Relaxed structures: PbBr2

Biaxial strain was applied to PbBr2 in the (001) plane. Positive strain is tensile. The atoms and the rest of the lattice relaxed, so that the only stress is the imposed one.

PbBr2 (Cmce), relaxed in rev-vdW-DF2 (VASP):
{"group": "Cmce", "cell": {"a": 4.464, "b": 7.527, "c": 12.925}, "sites": [["Br", "8f", 0, 0.163, 0.3688], ["Pb", "4a", 0, 0, 0]]}

PbBr2 (Cmce), -1% biaxial strain in the (001) plane, relaxed in rev-vdW-DF2 (VASP):
{"group": "Cmce", "cell": {"a": 4.415, "b": 7.446, "c": 13.074}, "sites": [["Br", "8f", 0, 0.163, 0.3681], ["Pb", "4a", 0, 0, 0]]}

PbBr2 (Cmce), -0.5% biaxial strain in the (001) plane, relaxed in rev-vdW-DF2 (VASP):
{"group": "Cmce", "cell": {"a": 4.438, "b": 7.484, "c": 13.007}, "sites": [["Br", "8f", 0, 0.163, 0.8684], ["Pb", "4b", 0, 0, 0.5]]}

PbBr2 (Cmce), +0.5% biaxial strain in the (001) plane, relaxed in rev-vdW-DF2 (VASP):
{"group": "Cmce", "cell": {"a": 4.482, "b": 7.559, "c": 12.868}, "sites": [["Br", "8f", 0, 0.1631, 0.8691], ["Pb", "4b", 0, 0, 0.5]]}

PbBr2 (Cmce), +1% biaxial strain in the (001) plane, relaxed in rev-vdW-DF2 (VASP):
{"group": "Cmce", "cell": {"a": 4.505, "b": 7.597, "c": 12.795}, "sites": [["Br", "8f", 0, 0.1631, 0.3695], ["Pb", "4a", 0, 0, 0]]}

PbBr2 (Cmce), +1% biaxial strain in the (001) plane, other dimensions held, relaxed in rev-vdW-DF2 (VASP):
{"group": "Cmce", "cell": {"a": 4.505, "b": 7.597, "c": 12.94}, "sites": [["Br", "8f", 0, 0.1632, 0.3706], ["Pb", "4a", 0, 0, 0]]}
